Relaxed structures: CdZrF6

Biaxial strain was applied to CdZrF6 in the (0001) plane. Positive strain is tensile. Indices refer to the conventional cell of the ordered crystal (P-31c). The atoms and the rest of the lattice relaxed, so that the only stress is the imposed one.

CdZrF6 (P-31c), relaxed in HSE06 (VASP):
{"group": "P-31c", "cell": {"a": 5.595, "c": 10.216}, "sites": [["Cd", "2c", "1/3", "2/3", 0.25], ["F", "12i", 0.063, 0.3186, 0.115], ["Zr", "2b", 0, 0, 0]]}

CdZrF6 (P-31c), relaxed in PBEsol (GPAW):
{"group": "P-31c", "cell": {"a": 5.467, "c": 10.098}, "sites": [["Cd", "2c", "1/3", "2/3", 0.25], ["F", "12i", 0.0475, 0.3189, 0.1158], ["Zr", "2b", 0, 0, 0]]}

CdZrF6 (P-31c), -0.5% biaxial strain in the (0001) plane, relaxed in HSE06 (VASP):
{"group": "P-31c", "cell": {"a": 5.562, "c": 10.233}, "sites": [["Cd", "2c", "1/3", "2/3", 0.25], ["F", "12i", 0.0586, 0.3185, 0.115], ["Zr", "2b", 0, 0, 0]]}

CdZrF6 (P-31c), -0.5% biaxial strain in the (0001) plane, relaxed in PBEsol (GPAW):
{"group": "P-31c", "cell": {"a": 5.442, "c": 10.116}, "sites": [["Cd", "2c", "1/3", "2/3", 0.25], ["F", "12i", 0.0445, 0.3189, 0.1157], ["Zr", "2b", 0, 0, 0]]}

CdZrF6 (P-31c), -0.5% biaxial strain in the (0001) plane, relaxed in r2SCAN (VASP):
{"group": "P-31c", "cell": {"a": 5.318, "c": 10.261}, "sites": [["Cd", "2c", "1/3", "2/3", 0.25], ["F", "12i", 0.0245, 0.3181, 0.1161], ["Zr", "2b", 0, 0, 0]]}

CdZrF6 (P-31c), -1% biaxial strain in the (0001) plane, relaxed in HSE06 (VASP):
{"group": "P-31c", "cell": {"a": 5.534, "c": 10.256}, "sites": [["Cd", "2c", "1/3", "2/3", 0.25], ["F", "12i", 0.0554, 0.3186, 0.115], ["Zr", "2b", 0, 0, 0]]}

CdZrF6 (P-31c), -1% biaxial strain in the (0001) plane, relaxed in PBEsol (GPAW):
{"group": "P-31c", "cell": {"a": 5.415, "c": 10.144}, "sites": [["Cd", "2c", "1/3", "2/3", 0.25], ["F", "12i", 0.0419, 0.319, 0.1157], ["Zr", "2b", 0, 0, 0]]}

CdZrF6 (P-31c), -1% biaxial strain in the (0001) plane, relaxed in r2SCAN (VASP):
{"group": "P-31c", "cell": {"a": 5.291, "c": 10.293}, "sites": [["Cd", "2c", "1/3", "2/3", 0.25], ["F", "12i", 0.0222, 0.3182, 0.116], ["Zr", "2b", 0, 0, 0]]}

CdZrF6 (P-31c), -1.5% biaxial strain in the (0001) plane, relaxed in HSE06 (VASP):
{"group": "P-31c", "cell": {"a": 5.506, "c": 10.283}, "sites": [["Cd", "2c", "1/3", "2/3", 0.25], ["F", "12i", 0.0525, 0.3186, 0.115], ["Zr", "2b", 0, 0, 0]]}

CdZrF6 (P-31c), -1.5% biaxial strain in the (0001) plane, relaxed in PBEsol (GPAW):
{"group": "P-31c", "cell": {"a": 5.388, "c": 10.17}, "sites": [["Cd", "2c", "1/3", "2/3", 0.25], ["F", "12i", 0.0392, 0.3191, 0.1156], ["Zr", "2b", 0, 0, 0]]}

CdZrF6 (P-31c), -1.5% biaxial strain in the (0001) plane, relaxed in r2SCAN (VASP):
{"group": "P-31c", "cell": {"a": 5.264, "c": 10.326}, "sites": [["Cd", "2c", "1/3", "2/3", 0.25], ["F", "12i", 0.02, 0.3184, 0.1159], ["Zr", "2b", 0, 0, 0]]}

CdZrF6 (P-31c), -1.5% biaxial strain in the (0001) plane, other dimensions held, relaxed in HSE06 (VASP):
{"group": "P-31c", "cell": {"a": 5.506, "c": 10.214}, "sites": [["Cd", "2c", "1/3", "2/3", 0.25], ["F", "12i", 0.0496, 0.318, 0.1153], ["Zr", "2b", 0, 0, 0]]}

CdZrF6 (P-31c), -1.5% biaxial strain in the (0001) plane, other dimensions held, relaxed in PBEsol (GPAW):
{"group": "P-31c", "cell": {"a": 5.388, "c": 10.099}, "sites": [["Cd", "2c", "1/3", "2/3", 0.25], ["F", "12i", 0.036, 0.3182, 0.1161], ["Zr", "2b", 0, 0, 0]]}

CdZrF6 (P-31c), -1.5% biaxial strain in the (0001) plane, other dimensions held, relaxed in r2SCAN (VASP):
{"group": "P-31c", "cell": {"a": 5.264, "c": 10.23}, "sites": [["Cd", "2c", "1/3", "2/3", 0.25], ["F", "12i", 0.0168, 0.3175, 0.1164], ["Zr", "2b", 0, 0, 0]]}
